Relaxed structures: CuZnS2

Biaxial strain was applied to CuZnS2 in the (110) plane. Positive strain is tensile. Indices refer to the conventional cell of the ordered crystal (P-4m2). On the cubic axes of the simpler crystal in which Cu and Zn aren't told apart, (110) is of the type {100}. The atoms and the rest of the lattice relaxed, so that the only stress is the imposed one.

CuZnS2 (P-4m2), relaxed in PBE (VASP):
{"group": "P-4m2", "cell": {"a": 3.733, "c": 5.445}, "sites": [["Cu", "1c", 0.5, 0.5, 0.5], ["S", "2g", 0, 0.5, 0.7417], ["Zn", "1a", 0, 0, 0]]}

CuZnS2 (P-4m2), -1% biaxial strain in the (110) plane, relaxed in PBE (VASP):
{"group": "C222", "cell": {"a": 5.227, "b": 5.358, "c": 5.388}, "sites": [["Cu", "2c", 0, 0.5, 0.5], ["S", "4k", 0.25, 0.25, 0.2585], ["Zn", "2a", 0, 0, 0]]}

CuZnS2 (P-4m2), +1% biaxial strain in the (110) plane, relaxed in PBE (VASP):
{"group": "C222", "cell": {"a": 5.204, "b": 5.332, "c": 5.497}, "sites": [["Cu", "2c", 0, 0.5, 0.5], ["S", "4k", 0.25, 0.25, 0.7419], ["Zn", "2a", 0, 0, 0]]}

CuZnS2 (P-4m2), +2% biaxial strain in the (110) plane, relaxed in PBE (VASP):
{"group": "C222", "cell": {"a": 5.13, "b": 5.385, "c": 5.551}, "sites": [["Cu", "2c", 0, 0.5, 0.5], ["S", "4k", 0.25, 0.25, 0.7421], ["Zn", "2a", 0, 0, 0]]}

CuZnS2 (P-4m2), +2% biaxial strain in the (110) plane, other dimensions held, relaxed in PBE (VASP):
{"group": "C222", "cell": {"a": 5.28, "b": 5.385, "c": 5.551}, "sites": [["Cu", "2c", 0, 0.5, 0.5], ["S", "4k", 0.25, 0.25, 0.742], ["Zn", "2a", 0, 0, 0]]}
